Relaxed structures from a DFT study of H on O's site in HfZrO4 (Cmmm)

They can include metastable forms and reference structures, such as a clean host or a free molecule. Learned potentials proposed many of the starting structures, and made any amorphous part.

A periodic cell (HHf12O47Zr12, net moment 1 μB), relaxed in HSE06:
72
Lattice="6.855 -6.8707 0 -6.855 -6.8707 0 0 0 -9.7154" pbc="T T T"
O 0.033 -12.418 -8.12
Zr 0.014 -10.297 -8.099
O -3.478 -8.97 -8.12
O 3.424 -8.976 -8.091
O 0.039 -8.205 -8.093
Zr -3.433 -6.871 -8.121
Zr 3.373 -6.871 -8.075
O 0.039 -5.537 -8.093
O -3.478 -4.771 -8.12
O 3.424 -4.766 -8.091
Zr 0.014 -3.445 -8.099
O 0.033 -1.324 -8.12
Hf -3.435 -10.297 -6.479
O -1.339 -10.3 -6.497
O 1.329 -10.316 -6.465
Hf -6.823 -6.871 -6.48
O -2.071 -6.871 -6.499
Hf -0.005 -6.871 -6.478
O 2.104 -6.871 -6.452
O 4.772 -6.871 -6.501
Hf -3.434 -3.444 -6.479
O -1.339 -3.441 -6.497
O 1.329 -3.426 -6.465
O -4.767 -6.871 -6.427
O -0.025 -12.411 -4.858
Zr -0.022 -10.306 -4.86
O -3.402 -8.979 -4.86
O 3.438 -8.983 -4.86
O -0.009 -8.204 -4.86
Zr -3.405 -6.871 -4.866
Zr 3.486 -6.871 -4.86
O -0.009 -5.537 -4.86
O -3.402 -4.762 -4.859
O 3.438 -4.759 -4.86
Zr -0.022 -3.435 -4.86
O -0.025 -1.33 -4.858
O 1.329 -10.316 -3.253
O -4.76 -6.871 -3.283
O 2.105 -6.871 -3.266
O 1.329 -3.426 -3.253
O -1.339 -10.301 -3.223
Hf -6.819 -6.871 -3.239
O -2.07 -6.871 -3.223
Hf 0 -6.871 -3.244
O 4.774 -6.871 -3.218
Hf -3.435 -3.443 -3.241
O -1.339 -3.44 -3.223
Hf 3.42 -3.427 -3.241
O 0.035 -12.418 -1.597
Zr 0.012 -10.298 -1.62
O -3.474 -8.969 -1.6
O 3.425 -8.976 -1.628
O 0.037 -8.204 -1.627
Zr -3.418 -6.871 -1.608
Zr 3.38 -6.871 -1.644
O 0.037 -5.537 -1.627
O -3.474 -4.773 -1.6
O 3.425 -4.765 -1.628
Zr 0.012 -3.443 -1.62
O 0.035 -1.323 -1.597
O -1.333 -10.307 -0.002
O 1.336 -10.287 -0.003
Hf 3.429 -10.295 -0.002
H -4.823 -6.871 -0.006
O -2.023 -6.871 -0.004
Hf -0.004 -6.871 -0.004
O 2.104 -6.871 -0.003
O 4.732 -6.871 -0.001
Hf 6.721 -6.871 0
O 1.336 -3.454 -0.003
O -1.333 -3.434 -0.002
Hf 3.429 -3.446 -0.002

A periodic cell (HHf12O47Zr12, charge -1, net moment 2 μB), relaxed in HSE06:
72
Lattice="6.855 -6.8707 0 -6.855 -6.8707 0 0 0 -9.7154" pbc="T T T"
Zr -3.494 -6.854 -8.227
O 0.04 -12.415 -8.132
Zr 0.013 -10.294 -8.108
O -3.416 -8.994 -8.092
O 3.426 -8.972 -8.137
O 0.047 -8.204 -8.109
Zr 3.372 -6.876 -8.088
O 0.035 -5.531 -8.1
O 3.432 -4.765 -8.115
Zr 0.008 -3.441 -8.109
O 0.014 -1.323 -8.13
O -3.381 -4.737 -8.039
Hf -3.417 -10.289 -6.496
O -1.316 -10.318 -6.499
O 1.342 -10.298 -6.484
Hf 3.441 -10.269 -6.492
Hf -6.822 -6.871 -6.489
O -4.779 -6.87 -6.457
O -2.085 -6.876 -6.508
Hf -0.045 -6.871 -6.491
O 2.09 -6.867 -6.467
O 4.768 -6.865 -6.513
O -1.314 -3.397 -6.492
O 1.343 -3.43 -6.487
O -0.021 -12.408 -4.871
Zr 0.007 -10.305 -4.871
O -3.406 -8.977 -4.871
O 3.449 -8.945 -4.871
O -0.01 -8.205 -4.87
Zr -3.398 -6.846 -4.874
Zr 3.462 -6.844 -4.871
O -0.014 -5.532 -4.871
O 3.448 -4.758 -4.871
O -3.404 -4.736 -4.872
Zr 0.01 -3.431 -4.871
O -0.013 -1.325 -4.871
O 1.342 -10.3 -3.258
Hf 3.442 -10.27 -3.251
Hf -6.822 -6.871 -3.254
O -4.779 -6.87 -3.284
Hf -0.045 -6.87 -3.252
O 2.09 -6.867 -3.275
O -1.313 -3.399 -3.251
O 1.343 -3.428 -3.255
Hf -3.417 -10.29 -3.247
O -1.316 -10.318 -3.243
O -2.085 -6.876 -3.235
O 4.767 -6.867 -3.229
Zr 3.372 -6.876 -1.654
O -3.381 -4.737 -1.704
O 0.038 -12.415 -1.61
Zr 0.013 -10.294 -1.634
O -3.417 -8.994 -1.65
O 3.425 -8.973 -1.607
O 0.046 -8.204 -1.633
O 0.036 -5.531 -1.642
O 3.431 -4.765 -1.628
Zr 0.009 -3.44 -1.633
O 0.012 -1.323 -1.613
Zr -3.492 -6.854 -1.521
Hf -3.424 -10.275 -0.014
O -1.317 -10.297 -0.013
O 1.348 -10.338 -0.014
H -4.896 -7.033 -0.016
O -2.004 -6.862 -0.013
Hf 0.003 -6.863 -0.014
O 2.1 -6.852 -0.013
O 4.725 -6.859 -0.013
Hf 6.717 -6.868 -0.013
Hf -3.427 -3.537 -0.014
O -1.322 -3.458 -0.014
O 1.341 -3.421 -0.013

A periodic cell (HHf12O47Zr12, charge -2, net moment 1 μB), relaxed in HSE06:
72
Lattice="6.855 -6.8707 0 -6.855 -6.8707 0 0 0 -9.7154" pbc="T T T"
O -1.346 -10.225 -9.714
O 4.763 -6.875 -9.714
Hf 6.773 -6.883 -9.714
O -1.99 -6.823 -9.714
O -1.33 -3.442 -9.714
Zr -3.538 -6.924 -8.273
O -0.011 -12.409 -8.115
Zr -0.029 -10.296 -8.1
O 3.429 -8.961 -8.105
O 0.024 -8.202 -8.085
Zr 3.392 -6.818 -8.085
O 0.045 -5.529 -8.091
O -3.405 -4.738 -8.073
O 3.412 -4.737 -8.138
Zr -0.005 -3.445 -8.095
O 0.026 -1.326 -8.106
O -3.291 -8.972 -7.915
O -1.306 -10.363 -6.457
O 1.337 -10.303 -6.49
Hf -6.821 -6.861 -6.476
O -4.794 -6.864 -6.451
O -2.081 -6.854 -6.465
Hf -0.063 -6.864 -6.478
O 2.089 -6.866 -6.467
O 4.764 -6.865 -6.49
Hf 3.441 -3.503 -6.482
Hf -3.425 -3.449 -6.494
O -1.32 -3.419 -6.476
O 1.334 -3.436 -6.478
O 0.002 -12.412 -4.857
Zr 0.033 -10.306 -4.858
O -3.425 -9.015 -4.857
O 3.435 -8.98 -4.857
O 0.005 -8.205 -4.856
Zr -3.406 -6.908 -4.859
Zr 3.434 -6.905 -4.857
O 0.006 -5.527 -4.857
O -3.431 -4.757 -4.857
O 3.444 -4.816 -4.857
Zr 0.017 -3.428 -4.857
O -0.025 -1.327 -4.857
O -1.306 -10.362 -3.258
O -4.794 -6.866 -3.26
O 1.337 -10.305 -3.223
Hf -6.819 -6.861 -3.238
O -2.082 -6.854 -3.248
Hf -0.064 -6.864 -3.237
O 2.089 -6.866 -3.247
O 4.764 -6.864 -3.224
Hf 3.44 -3.502 -3.234
Hf -3.425 -3.448 -3.221
O -1.321 -3.419 -3.24
O 1.333 -3.434 -3.236
O -3.287 -8.974 -1.799
O -0.012 -12.411 -1.597
Zr -0.031 -10.296 -1.614
O 3.429 -8.961 -1.609
O 0.025 -8.203 -1.629
Zr 3.392 -6.818 -1.629
O 0.043 -5.529 -1.622
O -3.403 -4.736 -1.641
O 3.412 -4.738 -1.577
Zr -0.007 -3.443 -1.619
O 0.021 -1.326 -1.607
Zr -3.534 -6.923 -1.446
O 1.317 -10.321 0.001
Hf -3.483 -9.967 0
Hf 0 -6.872 0
O 2.101 -6.874 0.001
H -4.864 -6.391 -0.003
Hf -3.453 -3.477 0.001
O 1.323 -3.386 0

A periodic cell (HHf12O47Zr12, net moment 1 μB), relaxed in HSE06:
72
Lattice="6.855 -6.8707 0 -6.855 -6.8707 0 0 0 -9.7154" pbc="T T T"
O 1.335 -10.289 -9.714
O 4.744 -6.87 -9.713
Hf 6.739 -6.87 -9.701
O 0.011 -12.41 -8.11
Zr 0.005 -10.298 -8.099
O -3.472 -8.978 -8.118
O 3.423 -8.974 -8.096
O 0.024 -8.202 -8.098
Zr -3.475 -6.871 -8.137
Zr 3.371 -6.87 -8.077
O 0.024 -5.538 -8.098
O -3.471 -4.762 -8.118
O 3.424 -4.766 -8.096
Zr 0.006 -3.441 -8.099
O 0.011 -1.33 -8.11
O -1.342 -10.298 -6.492
O 1.327 -10.313 -6.469
Hf 3.417 -10.311 -6.48
Hf -6.839 -6.87 -6.475
O -2.068 -6.87 -6.479
Hf -0.013 -6.87 -6.478
O 2.101 -6.87 -6.455
O 4.763 -6.87 -6.5
O -1.341 -3.442 -6.492
O 1.326 -3.428 -6.469
Hf 3.417 -3.43 -6.48
O -4.8 -6.869 -6.398
Zr -0.02 -10.306 -4.86
O -3.409 -8.98 -4.86
O 3.437 -8.979 -4.859
O 0.003 -8.204 -4.858
Zr -3.417 -6.871 -4.913
Zr 3.486 -6.87 -4.862
O 0.002 -5.536 -4.858
O -3.409 -4.76 -4.859
O 3.437 -4.762 -4.859
Zr -0.019 -3.434 -4.86
O -0.029 -12.41 -4.849
O -0.029 -1.33 -4.849
O 1.329 -10.315 -3.251
O -4.745 -6.87 -3.254
O 2.115 -6.87 -3.261
O 1.329 -3.425 -3.251
O -1.338 -10.3 -3.222
Hf 3.42 -10.308 -3.245
Hf -6.812 -6.87 -3.23
O -2.061 -6.87 -3.235
Hf 0.029 -6.87 -3.247
O 4.779 -6.87 -3.216
O -1.338 -3.44 -3.222
Hf 3.42 -3.432 -3.245
Zr -3.353 -6.871 -1.667
O 0.045 -12.42 -1.589
Zr 0.014 -10.299 -1.618
O -3.468 -8.964 -1.609
O 3.425 -8.975 -1.628
O 0.038 -8.204 -1.631
Zr 3.396 -6.87 -1.635
O 0.038 -5.536 -1.631
O -3.469 -4.777 -1.609
O 3.426 -4.765 -1.628
Zr 0.014 -3.441 -1.618
O 0.045 -1.32 -1.589
O -2.04 -6.87 -0.08
O -1.334 -10.303 -0.006
Hf 3.427 -10.298 -0.004
H -4.795 -6.87 -0.025
Hf -0.009 -6.87 0
O 2.099 -6.87 -0.006
O 1.335 -3.452 0.001
O -1.335 -3.437 -0.006
Hf 3.427 -3.443 -0.003

A periodic cell (HHf12O47Zr12, charge -3, net moment 2 μB), relaxed in HSE06:
72
Lattice="6.855 -6.8707 0 -6.855 -6.8707 0 0 0 -9.7154" pbc="T T T"
Zr -3.585 -6.913 -8.237
O -0.033 -12.405 -8.105
Zr -0.059 -10.335 -8.105
O 3.436 -8.98 -8.105
O 0.014 -8.221 -8.091
Zr 3.489 -6.827 -8.126
O 0.03 -5.554 -8.101
O -3.421 -4.742 -8.071
O 3.416 -4.735 -8.138
Zr -0.045 -3.454 -8.094
O -0.041 -1.385 -8.073
O -3.322 -8.973 -7.93
O -1.327 -10.357 -6.451
O 1.324 -10.316 -6.494
Hf -6.811 -6.878 -6.491
O -2.058 -6.868 -6.461
Hf -0.03 -6.882 -6.488
O 2.111 -6.875 -6.496
O 4.772 -6.867 -6.468
Hf -3.442 -3.457 -6.492
O -1.34 -3.463 -6.46
O 1.324 -3.454 -6.486
Hf 3.425 -3.512 -6.483
O -4.791 -6.879 -6.395
O -0.006 -12.419 -4.86
Zr 0.023 -10.328 -4.86
O -3.428 -9.029 -4.86
O 3.42 -8.989 -4.86
O 0.031 -8.222 -4.86
Zr -3.361 -6.921 -4.86
Zr 3.408 -6.913 -4.86
O 0.038 -5.547 -4.86
O -3.44 -4.763 -4.86
O 3.427 -4.819 -4.859
Zr 0.012 -3.441 -4.86
O -0.028 -1.353 -4.86
O -1.327 -10.356 -3.268
O -4.791 -6.88 -3.325
O -2.058 -6.868 -3.259
O 4.772 -6.867 -3.252
O -1.34 -3.463 -3.26
O 1.324 -10.317 -3.225
Hf -6.811 -6.878 -3.229
Hf -0.031 -6.882 -3.232
O 2.111 -6.875 -3.224
Hf -3.441 -3.456 -3.228
O 1.324 -3.454 -3.234
Hf 3.425 -3.511 -3.237
O -3.323 -8.974 -1.788
O -0.035 -12.406 -1.615
Zr -0.06 -10.334 -1.614
O 3.436 -8.98 -1.615
O 0.014 -8.221 -1.629
Zr 3.49 -6.827 -1.594
O 0.03 -5.553 -1.619
O -3.422 -4.741 -1.648
O 3.416 -4.735 -1.583
Zr -0.045 -3.454 -1.625
O -0.043 -1.385 -1.646
Zr -3.584 -6.912 -1.485
O 1.301 -10.335 -0.002
O -1.372 -10.217 -0.002
Hf -3.516 -9.984 -0.002
Hf -6.622 -6.929 -0.001
Hf -0.017 -6.895 -0.002
O 2.129 -6.885 -0.002
O 4.828 -6.893 -0.002
O -2.034 -6.847 -0.002
H -4.735 -6.183 -0.002
Hf -3.467 -3.475 -0.002
O -1.355 -3.489 -0.002
O 1.299 -3.41 -0.002

A periodic cell (HHf12O47Zr12, charge -1), relaxed in HSE06:
72
Lattice="6.855 -6.8707 0 -6.855 -6.8707 0 0 0 -9.7154" pbc="T T T"
O 3.409 -8.982 -8.156
Zr -3.477 -6.781 -8.186
O 0.082 -12.426 -8.137
Zr 0.012 -10.298 -8.109
O -3.423 -8.976 -8.116
O 0.041 -8.207 -8.104
Zr 3.371 -6.909 -8.097
O -0.014 -5.544 -8.108
O 3.429 -4.766 -8.106
Zr -0.015 -3.443 -8.114
O -0.006 -1.326 -8.128
O -3.277 -4.745 -7.914
Hf -3.422 -10.255 -6.511
O -1.317 -10.317 -6.501
O 1.34 -10.289 -6.485
Hf 3.447 -10.195 -6.488
Hf -6.835 -6.875 -6.49
O -4.772 -6.851 -6.49
O -2.092 -6.856 -6.499
Hf -0.038 -6.871 -6.489
O 2.085 -6.856 -6.473
O 4.768 -6.859 -6.513
O -1.301 -3.355 -6.47
O 1.343 -3.434 -6.504
O -0.017 -12.411 -4.872
Zr 0.012 -10.308 -4.871
O -3.42 -8.945 -4.871
O 3.456 -8.888 -4.871
O -0.022 -8.202 -4.871
Zr -3.407 -6.8 -4.872
Zr 3.452 -6.792 -4.871
O -0.005 -5.532 -4.871
O -3.419 -4.706 -4.871
O 3.443 -4.727 -4.872
Zr 0.031 -3.43 -4.872
O 0.032 -1.314 -4.871
O 1.34 -10.289 -3.259
Hf 3.448 -10.196 -3.255
Hf -6.833 -6.876 -3.251
Hf -0.038 -6.871 -3.254
O 2.086 -6.857 -3.27
O -4.773 -6.848 -3.251
O -1.301 -3.358 -3.272
Hf -3.421 -10.256 -3.232
O -1.317 -10.318 -3.242
O -2.092 -6.855 -3.242
O 4.768 -6.856 -3.23
O 1.343 -3.433 -3.239
O -3.281 -4.744 -1.827
O 0.079 -12.426 -1.605
Zr 0.013 -10.299 -1.634
O -3.425 -8.976 -1.626
O 3.41 -8.981 -1.588
O 0.041 -8.208 -1.638
Zr 3.372 -6.91 -1.645
Zr -3.475 -6.782 -1.559
O -0.012 -5.544 -1.634
O 3.429 -4.766 -1.637
Zr -0.014 -3.444 -1.629
O -0.007 -1.326 -1.614
O 1.344 -10.358 -0.014
Hf -3.433 -10.299 -0.014
O -1.315 -10.316 -0.014
H -4.849 -7.239 -0.013
O -2.062 -7.009 -0.014
Hf -0.021 -6.881 -0.014
Hf 6.727 -6.875 -0.013
O 2.076 -6.845 -0.014
O 4.744 -6.847 -0.013
Hf -3.457 -3.746 -0.013
O -1.339 -3.499 -0.014
O 1.325 -3.43 -0.013

A periodic cell (HHf12O47Zr12, charge +1), relaxed in DD-RSH-CAM:
72
Lattice="6.855 -6.8707 0 -6.855 -6.8707 0 0 0 -9.7154" pbc="T T T"
O 0.022 -12.424 -8.122
Zr 0 -10.302 -8.101
O -3.443 -8.955 -8.109
O 3.421 -8.979 -8.098
O -0.014 -8.191 -8.097
Zr 3.389 -6.872 -8.083
O -0.014 -5.55 -8.096
O -3.443 -4.786 -8.108
O 3.421 -4.763 -8.098
Zr 0 -3.436 -8.1
O 0.022 -1.318 -8.122
Zr -3.313 -6.872 -8.021
O -1.334 -10.309 -6.484
O 1.325 -10.304 -6.479
Hf 3.421 -10.305 -6.478
Hf -6.842 -6.87 -6.486
O -4.736 -6.871 -6.497
O -2.087 -6.871 -6.459
Hf 0.037 -6.87 -6.47
O 2.11 -6.871 -6.464
O 4.768 -6.871 -6.496
O -1.334 -3.432 -6.484
O 1.325 -3.437 -6.479
Hf 3.421 -3.439 -6.477
O 0.016 -12.422 -4.86
Zr -0.007 -10.307 -4.86
O -3.433 -8.973 -4.86
O 3.434 -8.979 -4.86
O 0.006 -8.197 -4.86
Zr -3.479 -6.871 -4.859
Zr 3.479 -6.872 -4.86
O 0.006 -5.544 -4.86
O -3.433 -4.769 -4.86
O 3.434 -4.762 -4.86
Zr -0.008 -3.433 -4.86
O 0.015 -1.319 -4.86
O -2.087 -6.871 -3.261
Hf 0.037 -6.871 -3.25
O 2.11 -6.871 -3.255
O -1.334 -10.309 -3.235
O 1.325 -10.304 -3.241
Hf 3.421 -10.304 -3.241
Hf -6.842 -6.871 -3.233
O -4.736 -6.871 -3.223
O 4.768 -6.871 -3.224
O -1.334 -3.432 -3.235
O 1.325 -3.437 -3.241
Hf 3.421 -3.438 -3.242
Zr -3.312 -6.871 -1.699
O 0.022 -12.423 -1.598
Zr 0.001 -10.302 -1.62
O -3.443 -8.955 -1.612
O 3.42 -8.979 -1.622
O -0.014 -8.191 -1.623
Zr 3.39 -6.871 -1.637
O -0.014 -5.55 -1.623
O -3.443 -4.786 -1.612
O 3.42 -4.763 -1.622
Zr 0.001 -3.437 -1.619
O 0.022 -1.318 -1.598
O -1.334 -10.312 -0.002
O 1.327 -10.29 -0.002
Hf 3.422 -10.308 -0.002
H -4.766 -6.871 -0.003
O -2.135 -6.87 -0.002
Hf 0.004 -6.869 -0.002
O 2.084 -6.871 -0.002
O 4.727 -6.87 -0.002
Hf 6.714 -6.869 -0.002
O 1.327 -3.451 -0.002
O -1.334 -3.43 -0.002
Hf 3.422 -3.436 -0.002

A periodic cell (HHf12O47Zr12, net moment 1 μB), relaxed in DD-RSH-CAM:
72
Lattice="6.855 -6.8707 0 -6.855 -6.8707 0 0 0 -9.7154" pbc="T T T"
O 0.02 -12.42 -8.12
Zr 0.013 -10.297 -8.099
O -3.471 -8.974 -8.119
O 3.421 -8.978 -8.092
O 0.038 -8.203 -8.093
Zr -3.419 -6.871 -8.116
Zr 3.372 -6.871 -8.074
O 0.038 -5.539 -8.093
O -3.471 -4.768 -8.119
O 3.421 -4.763 -8.092
Zr 0.013 -3.444 -8.099
O 0.02 -1.321 -8.12
Hf -3.433 -10.298 -6.479
O -1.334 -10.3 -6.495
O 1.325 -10.317 -6.467
Hf -6.823 -6.871 -6.48
O -2.072 -6.871 -6.488
Hf -0.005 -6.871 -6.477
O 2.108 -6.871 -6.454
O 4.765 -6.871 -6.499
Hf -3.433 -3.444 -6.479
O -1.334 -3.441 -6.495
O 1.325 -3.425 -6.467
O -4.764 -6.871 -6.429
O -0.023 -12.414 -4.857
Zr -0.019 -10.307 -4.86
O -3.405 -8.982 -4.859
O 3.438 -8.985 -4.86
O -0.004 -8.202 -4.86
Zr -3.414 -6.871 -4.867
Zr 3.482 -6.871 -4.86
O -0.004 -5.539 -4.86
O -3.404 -4.759 -4.859
O 3.438 -4.757 -4.86
Zr -0.019 -3.435 -4.86
O -0.023 -1.327 -4.857
O 1.326 -10.317 -3.251
O -4.754 -6.871 -3.278
O 2.109 -6.871 -3.264
O 1.326 -3.425 -3.251
O -1.333 -10.301 -3.224
Hf -6.819 -6.871 -3.238
O -2.072 -6.871 -3.232
Hf 0.002 -6.871 -3.245
O 4.768 -6.871 -3.22
Hf -3.434 -3.442 -3.242
O -1.333 -3.44 -3.224
Hf 3.421 -3.428 -3.242
O 0.023 -12.421 -1.596
Zr 0.012 -10.298 -1.62
O -3.467 -8.971 -1.602
O 3.423 -8.979 -1.628
O 0.037 -8.202 -1.628
Zr -3.402 -6.871 -1.614
Zr 3.378 -6.871 -1.645
O 0.037 -5.539 -1.628
O -3.467 -4.771 -1.601
O 3.423 -4.763 -1.628
Zr 0.012 -3.443 -1.62
O 0.023 -1.32 -1.596
O -1.329 -10.308 -0.002
O 1.33 -10.29 -0.003
Hf 3.428 -10.297 -0.002
H -4.812 -6.871 -0.009
O -2.017 -6.871 -0.008
Hf -0.001 -6.871 -0.004
O 2.109 -6.871 -0.003
O 4.72 -6.871 -0.001
Hf 6.706 -6.871 0.001
O 1.33 -3.451 -0.003
O -1.329 -3.433 -0.002
Hf 3.428 -3.445 -0.002

A periodic cell (HHf12O47Zr12, charge -1, net moment 2 μB), relaxed in DD-RSH-CAM:
72
Lattice="6.855 -6.8707 0 -6.855 -6.8707 0 0 0 -9.7154" pbc="T T T"
Zr -3.469 -6.855 -8.218
O 0.025 -12.417 -8.131
Zr 0.013 -10.296 -8.109
O -3.414 -9.003 -8.092
O 3.424 -8.972 -8.13
O 0.045 -8.203 -8.108
Zr 3.375 -6.875 -8.091
O 0.036 -5.533 -8.1
O 3.428 -4.764 -8.114
Zr 0.008 -3.439 -8.11
O 0.002 -1.321 -8.13
O -3.384 -4.728 -8.047
Hf -3.419 -10.292 -6.496
O -1.312 -10.315 -6.499
O 1.336 -10.3 -6.485
Hf 3.44 -10.275 -6.492
Hf -6.818 -6.87 -6.49
O -4.776 -6.869 -6.46
O -2.078 -6.873 -6.487
Hf -0.044 -6.87 -6.49
O 2.098 -6.868 -6.472
O 4.761 -6.866 -6.509
O -1.31 -3.404 -6.492
O 1.337 -3.428 -6.487
O -0.018 -12.41 -4.871
Zr 0.008 -10.305 -4.872
O -3.407 -8.983 -4.871
O 3.449 -8.95 -4.871
O -0.003 -8.203 -4.871
Zr -3.407 -6.849 -4.873
Zr 3.457 -6.849 -4.871
O -0.004 -5.533 -4.871
O 3.446 -4.76 -4.871
O -3.406 -4.734 -4.871
Zr 0.009 -3.43 -4.871
O -0.011 -1.322 -4.871
O 1.336 -10.301 -3.258
Hf 3.441 -10.275 -3.251
Hf -6.817 -6.87 -3.252
O -4.775 -6.869 -3.281
O -2.079 -6.873 -3.255
Hf -0.044 -6.869 -3.253
O 2.098 -6.867 -3.27
O -1.31 -3.405 -3.251
O 1.337 -3.426 -3.256
Hf -3.418 -10.292 -3.247
O -1.312 -10.314 -3.244
O 4.762 -6.866 -3.233
O -3.414 -9.003 -1.65
Zr 3.376 -6.875 -1.652
O -3.384 -4.728 -1.695
O 0.024 -12.416 -1.611
Zr 0.013 -10.295 -1.634
O 3.424 -8.972 -1.613
O 0.045 -8.203 -1.635
O 0.037 -5.532 -1.642
O 3.428 -4.764 -1.629
Zr 0.009 -3.439 -1.633
O 0.002 -1.321 -1.612
Zr -3.467 -6.855 -1.529
Hf -3.427 -10.275 -0.014
O -1.314 -10.298 -0.014
O 1.34 -10.33 -0.013
H -4.892 -7.032 -0.014
O -1.998 -6.862 -0.013
Hf 0 -6.863 -0.014
O 2.1 -6.855 -0.014
O 4.722 -6.859 -0.013
Hf 6.704 -6.866 -0.014
Hf -3.431 -3.525 -0.014
O -1.318 -3.454 -0.014
O 1.334 -3.424 -0.013

A periodic cell (HHf12O47Zr12, charge -2, net moment 1 μB), relaxed in DD-RSH-CAM:
72
Lattice="6.855 -6.8707 0 -6.855 -6.8707 0 0 0 -9.7154" pbc="T T T"
O -1.336 -10.225 -9.714
O 4.749 -6.873 -9.714
O -1.323 -3.438 -9.714
Zr -3.517 -6.926 -8.266
O -0.02 -12.413 -8.115
Zr -0.027 -10.295 -8.1
O 3.427 -8.962 -8.1
O 0.023 -8.199 -8.084
Zr 3.391 -6.818 -8.079
O 0.043 -5.531 -8.09
O -3.41 -4.727 -8.08
O 3.409 -4.74 -8.122
Zr -0.008 -3.446 -8.093
O 0.01 -1.323 -8.106
O -3.295 -8.981 -7.921
O -1.302 -10.355 -6.458
O 1.332 -10.307 -6.488
Hf -6.821 -6.861 -6.474
O -4.793 -6.868 -6.453
Hf -0.059 -6.864 -6.474
O 2.096 -6.866 -6.466
O 4.76 -6.864 -6.488
Hf -3.426 -3.451 -6.494
Hf 3.441 -3.5 -6.478
O -1.318 -3.425 -6.476
O 1.328 -3.432 -6.477
O -2.076 -6.858 -6.449
O 0.004 -12.412 -4.857
Zr 0.029 -10.306 -4.857
O -3.427 -9.015 -4.857
O 3.434 -8.982 -4.857
O 0.012 -8.205 -4.857
Zr -3.411 -6.907 -4.859
Zr 3.435 -6.906 -4.857
O 0.012 -5.528 -4.857
O -3.433 -4.753 -4.857
O 3.444 -4.815 -4.857
Zr 0.013 -3.429 -4.857
O -0.022 -1.327 -4.857
O -1.302 -10.355 -3.256
O -4.792 -6.87 -3.259
O -2.076 -6.858 -3.263
O 1.332 -10.308 -3.226
Hf -6.82 -6.861 -3.24
Hf -0.06 -6.864 -3.241
O 2.096 -6.865 -3.248
O 4.759 -6.864 -3.227
Hf -3.426 -3.45 -3.221
Hf 3.441 -3.5 -3.238
O -1.318 -3.426 -3.239
O 1.327 -3.432 -3.236
O -3.293 -8.983 -1.793
O -0.02 -12.413 -1.599
Zr -0.028 -10.295 -1.615
O 3.427 -8.962 -1.614
O 0.024 -8.199 -1.63
Zr 3.391 -6.817 -1.635
O 0.043 -5.531 -1.624
O -3.409 -4.727 -1.633
O 3.409 -4.74 -1.593
Zr -0.009 -3.445 -1.621
O 0.007 -1.323 -1.607
Zr -3.514 -6.926 -1.452
O 1.314 -10.315 0.001
Hf -3.481 -9.981 0
Hf 0.009 -6.87 0
O 2.112 -6.872 0.001
Hf 6.752 -6.881 0.001
O -1.979 -6.824 0.001
H -4.848 -6.39 0
Hf -3.45 -3.465 0
O 1.317 -3.388 0

A periodic cell (HHf12O47Zr12, net moment 1 μB), relaxed in DD-RSH-CAM:
72
Lattice="6.855 -6.8707 0 -6.855 -6.8707 0 0 0 -9.7154" pbc="T T T"
O 4.725 -6.87 -9.713
Hf 6.711 -6.87 -9.699
O 0 -12.413 -8.11
Zr 0.005 -10.298 -8.098
O -3.467 -8.984 -8.118
O 3.42 -8.976 -8.095
O 0.023 -8.199 -8.099
Zr -3.456 -6.871 -8.122
Zr 3.37 -6.87 -8.075
O 0.022 -5.541 -8.099
O -3.466 -4.756 -8.118
O 3.42 -4.764 -8.095
Zr 0.005 -3.441 -8.099
O 0 -1.327 -8.11
O -1.336 -10.299 -6.49
O 1.323 -10.313 -6.471
Hf 3.418 -10.311 -6.48
Hf -6.837 -6.87 -6.474
O -2.066 -6.87 -6.457
Hf -0.014 -6.87 -6.477
O 2.104 -6.87 -6.457
O 4.758 -6.87 -6.497
O -1.335 -3.441 -6.49
O 1.322 -3.428 -6.471
Hf 3.418 -3.43 -6.48
O -4.797 -6.869 -6.388
Zr -0.016 -10.306 -4.86
O -3.411 -8.983 -4.859
O 3.438 -8.981 -4.86
O 0.007 -8.203 -4.858
Zr -3.421 -6.871 -4.912
Zr 3.481 -6.87 -4.863
O 0.007 -5.537 -4.858
O -3.41 -4.757 -4.859
O 3.438 -4.76 -4.86
Zr -0.016 -3.433 -4.86
O -0.028 -12.413 -4.847
O -0.028 -1.327 -4.847
O 2.121 -6.87 -3.259
O -1.332 -10.3 -3.223
O 1.325 -10.317 -3.249
Hf 3.421 -10.307 -3.246
Hf -6.814 -6.87 -3.23
O -4.738 -6.87 -3.247
O -2.057 -6.87 -3.247
Hf 0.035 -6.87 -3.249
O 4.772 -6.87 -3.218
O -1.332 -3.44 -3.223
O 1.325 -3.424 -3.249
Hf 3.421 -3.433 -3.246
Zr -3.326 -6.871 -1.685
O 0.034 -12.423 -1.587
Zr 0.013 -10.299 -1.618
O -3.46 -8.965 -1.611
O 3.423 -8.978 -1.629
O 0.038 -8.202 -1.633
Zr 3.393 -6.87 -1.636
O 0.038 -5.538 -1.633
O -3.46 -4.776 -1.612
O 3.423 -4.762 -1.629
Zr 0.013 -3.441 -1.617
O 0.034 -1.317 -1.587
O -2.042 -6.87 -0.091
O -1.33 -10.304 -0.006
O 1.33 -10.292 0.001
Hf 3.427 -10.298 -0.004
H -4.792 -6.869 -0.039
Hf -0.01 -6.87 -0.002
O 2.102 -6.87 -0.005
O -1.33 -3.436 -0.006
O 1.33 -3.448 0
Hf 3.426 -3.442 -0.003
